Relaxed structures: BeO

In BeO, a fraction x of the O atoms was replaced by S. Every composition used one cell of 16 atoms with 8 of these sites, and the atoms and the lattice relaxed.

BeO (P42/mnm), relaxed in LDA (GPAW):
{"group": "P4_2/mnm", "cell": {"a": 4.588, "c": 2.678}, "sites": [["Be", "4f", 0.1733, 0.1733, 0], ["O", "4g", 0.1888, 0.8112, 0]]}

Be4SO3 (Imma), unstable to distortion according to a learned potential, relaxed in PBEsol (VASP):
{"group": "Imma", "cell": {"a": 5.754, "b": 6.805, "c": 7.298}, "sites": [["Be", "8h", 0, 0.0578, 0.7736], ["Be", "8i", 0.2254, 0.25, 0.096], ["O", "4e", 0, 0.25, 0.9619], ["O", "8g", 0.25, 0.0683, 0.25], ["S", "4e", 0, 0.25, 0.5658]]}

Be4SO3 (Imma), unstable to distortion according to a learned potential, relaxed in r2SCAN (VASP):
{"group": "Imma", "cell": {"a": 5.753, "b": 6.851, "c": 7.313}, "sites": [["Be", "8h", 0, 0.0552, 0.7713], ["Be", "8i", 0.2246, 0.25, 0.0956], ["O", "4e", 0, 0.25, 0.9643], ["O", "8g", 0.25, 0.0693, 0.25], ["S", "4e", 0, 0.25, 0.567]]}

Be8S7O (Imm2), relaxed in HSE06 (VASP):
{"group": "Imm2", "cell": {"a": 6.71, "b": 8.253, "c": 7.974}, "sites": [["Be", "4c", 0.2141, 0.5, 0.5587], ["Be", "4c", 0.246, 0.5, 0.9167], ["Be", "4d", 0, 0.1665, 0.7514], ["Be", "4d", 0, 0.3459, 0.2755], ["O", "2b", 0, 0.5, 0.4387], ["S", "2a", 0, 0, 0.5542], ["S", "2a", 0, 0, 0.944], ["S", "2b", 0, 0.5, 0.0699], ["S", "8e", 0.2483, 0.3072, 0.7471]]}

Be8S7O (Imm2), relaxed in PBEsol (VASP):
{"group": "Imm2", "cell": {"a": 6.708, "b": 8.234, "c": 7.949}, "sites": [["Be", "4c", 0.2143, 0.5, 0.5593], ["Be", "4c", 0.2457, 0.5, 0.9162], ["Be", "4d", 0, 0.1661, 0.7514], ["Be", "4d", 0, 0.3462, 0.2764], ["O", "2b", 0, 0.5, 0.4388], ["S", "2a", 0, 0, 0.5534], ["S", "2a", 0, 0, 0.9453], ["S", "2b", 0, 0.5, 0.0694], ["S", "8e", 0.2486, 0.3067, 0.7466]]}

Be8S7O (Imm2), relaxed in r2SCAN (VASP):
{"group": "Imm2", "cell": {"a": 6.739, "b": 8.294, "c": 7.994}, "sites": [["Be", "4c", 0.2138, 0.5, 0.5587], ["Be", "4c", 0.2461, 0.5, 0.9166], ["Be", "4d", 0, 0.1664, 0.7516], ["Be", "4d", 0, 0.3455, 0.2752], ["O", "2b", 0, 0.5, 0.4393], ["S", "2a", 0, 0, 0.5537], ["S", "2a", 0, 0, 0.9445], ["S", "2b", 0, 0.5, 0.0699], ["S", "8e", 0.2481, 0.3068, 0.7471]]}

BeS (P42/mnm), relaxed in PBEsol (VASP):
{"group": "P4_2/mnm", "cell": {"a": 5.874, "c": 3.444}, "sites": [["Be", "4f", 0.1688, 0.1688, 0], ["S", "4g", 0.1914, 0.8086, 0]]}
